Relaxed structures: CoPt2NiSi4

In CoPt2NiSi4, one Ni atom in 4 was replaced by Al, Pd or Au. All runs used one cell of 32 atoms, in which the atoms and the lattice relaxed.

Al substituting for Ni in CoPt2NiSi4 (Pm), 1 in 4, relaxed in PBE:
32
Lattice="0 -5.2985 -5.9385 0 5.3857 -5.9218 7.0092 5.3421 0.0083" pbc="T T T"
Si 1.752 1.922 -11.264
Pt 6.96 5.456 -10.708
Co 3.527 2.786 -9.984
Si 5.283 4.263 -9.378
Si 0.002 1.159 -8.426
Si 3.502 1.159 -8.426
Ni 1.752 2.729 -7.739
Ni 5.27 2.694 -7.728
Pt 1.752 0.034 -7.179
Pt 1.752 5.472 -7.153
Pt 5.211 0.043 -7.115
Pt 5.302 5.385 -7.106
Si 0 3.587 -6.403
Si 3.505 3.587 -6.403
Si 3.559 -1.8 -6.299
Si 6.955 3.542 -6.291
Si 1.752 1.848 -5.453
Si 5.22 1.877 -5.389
Si 5.293 7.219 -5.38
Pt 3.508 0.052 -4.757
Pt 3.554 5.413 -4.778
Pt 7.005 5.394 -4.749
Co 0.071 2.719 -4.101
Co 3.433 2.719 -4.101
Co 6.987 2.742 -4.054
Si 1.752 4.403 -3.576
Si 1.752 -1.076 -3.457
Si 5.23 4.22 -3.448
Si 3.617 1.016 -2.543
Si 6.897 6.358 -2.535
Al 1.752 2.642 -1.904
Ni 5.244 2.65 -1.797

Pd substituting for Ni in CoPt2NiSi4 (Pm), 1 in 4, relaxed in PBE:
32
Lattice="0 -5.3125 -5.932 0 5.4146 -5.9282 6.9585 5.3636 0.0019" pbc="T T T"
Si 1.74 1.891 -11.28
Pt 6.931 5.473 -10.69
Co 3.489 2.793 -10.035
Si 5.224 4.324 -9.377
Si 3.482 1.169 -8.437
Si 6.956 6.533 -8.435
Ni 1.74 2.734 -7.761
Ni 5.218 2.721 -7.759
Pt 1.74 0.112 -7.117
Pt 5.204 0.06 -7.113
Pt 1.74 5.395 -7.109
Pt 5.234 5.424 -7.111
Si 3.482 3.597 -6.392
Si 6.956 8.961 -6.39
Si 3.533 -1.755 -6.347
Si 6.905 3.609 -6.345
Si 1.74 1.88 -5.408
Si 5.213 1.876 -5.419
Si 5.225 7.239 -5.418
Pt 3.507 5.422 -4.76
Pt 0.001 0.053 -4.748
Pt 3.479 0.053 -4.748
Co 3.489 2.738 -4.134
Co 6.949 2.742 -4.105
Co 6.949 8.102 -4.132
Si 1.74 -1.086 -3.458
Si 1.74 4.36 -3.513
Si 5.214 4.273 -3.447
Si 3.515 1.063 -2.529
Si 6.923 6.426 -2.527
Pd 1.74 2.691 -1.853
Ni 5.219 2.669 -1.829

Au substituting for Ni in CoPt2NiSi4 (Pm), 1 in 4, relaxed in PBE:
32
Lattice="0 -5.3241 -5.9222 0 5.425 -5.917 7.0155 5.3746 0.0026" pbc="T T T"
Si 1.754 1.869 -11.2
Pt 6.968 5.482 -10.681
Co 3.519 2.799 -10.014
Si 5.267 4.318 -9.366
Si 0.001 1.176 -8.417
Si 3.507 1.176 -8.417
Ni 1.754 2.751 -7.754
Ni 5.244 2.721 -7.743
Pt 1.754 0.137 -7.107
Pt 5.229 0.057 -7.099
Pt 1.754 5.412 -7.095
Pt 5.294 5.431 -7.097
Si 0.004 3.601 -6.389
Si 3.504 3.601 -6.389
Si 3.61 -1.764 -6.31
Si 6.913 3.611 -6.307
Si 1.754 1.895 -5.403
Si 5.244 1.879 -5.402
Si 5.279 7.254 -5.399
Pt 3.556 5.432 -4.762
Pt 0.005 0.056 -4.741
Pt 3.502 0.056 -4.741
Co 3.512 2.74 -4.121
Co 7.004 2.749 -4.094
Co 7.011 8.115 -4.119
Si 1.754 4.419 -3.558
Si 1.754 -1.085 -3.458
Si 5.256 4.267 -3.446
Si 3.581 1.035 -2.53
Si 6.942 6.41 -2.527
Au 1.754 2.71 -1.874
Ni 5.279 2.67 -1.824
